Relaxed structures: TaMn4Ga

One point defect at a time was put into TaMn4Ga: Ga-on-Mn antisite; Ga vacancy. The perfect cell has 24 atoms. Its lattice was held, and the atoms relaxed.

TaMn4Ga (F-43m), spin-polarized, relaxed in r2SCAN:
{"group": "F-43m", "cell": {"a": 6.712}, "sites": [["Ga", "4c", 0.25, 0.25, 0.25], ["Mn", "16e", 0.1234, 0.1234, 0.6234], ["Ta", "4a", 0, 0, 0]]}

TaMn4Ga (F-43m), spin-polarized, relaxed in PBEsol:
{"group": "F-43m", "cell": {"a": 6.642}, "sites": [["Ga", "4c", 0.25, 0.25, 0.25], ["Mn", "16e", 0.1239, 0.1239, 0.6239], ["Ta", "4a", 0, 0, 0]]}

A neutral Ga-on-Mn antisite in TaMn4Ga (F-43m), 24-atom cell, spin-polarized, relaxed in r2SCAN (doubtful):
{"group": "R3m", "cell": {"a": 9.492, "c": 11.625}, "sites": [["Ga", "3a", 0, 0, 0.3742], ["Ga", "3a", 0, 0, 0.7505], ["Ga", "9b", 0.0054, 0.5027, 0.7486], ["Mn", "9b", 0.0005, 0.5002, 0.3775], ["Mn", "9b", 0.0839, 0.1679, 0.5454], ["Mn", "9b", 0.1677, 0.0839, 0.2047], ["Mn", "18c", 0.0012, 0.2503, 0.8753], ["Ta", "3a", 0, 0, 0.9985], ["Ta", "9b", 0.1673, 0.3347, 0.3321]]}

A neutral Ga-on-Mn antisite in TaMn4Ga (F-43m), 24-atom cell, spin-polarized, relaxed in PBEsol:
{"group": "R3m", "cell": {"a": 9.394, "c": 11.505}, "sites": [["Ga", "3a", 0, 0, 0.3753], ["Ga", "3a", 0, 0, 0.7527], ["Ga", "9b", 0.0059, 0.5029, 0.7501], ["Mn", "9b", 0.0834, 0.1669, 0.5462], ["Mn", "9b", 0.1669, 0.3338, 0.7099], ["Mn", "9b", 0.1685, 0.0842, 0.2043], ["Mn", "18c", 0.0015, 0.2514, 0.8744], ["Ta", "3a", 0, 0, 0.997], ["Ta", "9b", 0.1681, 0.3362, 0.3324]]}

A neutral Ga vacancy in TaMn4Ga (F-43m), 24-atom cell, spin-polarized, relaxed in r2SCAN:
{"group": "P-43m", "cell": {"a": 6.712}, "sites": [["Ga", "3c", 0, 0.5, 0.5], ["Mn", "4e", 0.3734, 0.3734, 0.3734], ["Mn", "12i", 0.1256, 0.1256, 0.3716], ["Ta", "4e", 0.2455, 0.2455, 0.7545]]}

A neutral Ga vacancy in TaMn4Ga (F-43m), 24-atom cell, spin-polarized, relaxed in PBEsol:
{"group": "P-43m", "cell": {"a": 6.642}, "sites": [["Ga", "3c", 0, 0.5, 0.5], ["Mn", "4e", 0.3744, 0.3744, 0.3744], ["Mn", "12i", 0.1256, 0.1256, 0.3726], ["Ta", "4e", 0.2448, 0.2448, 0.7552]]}
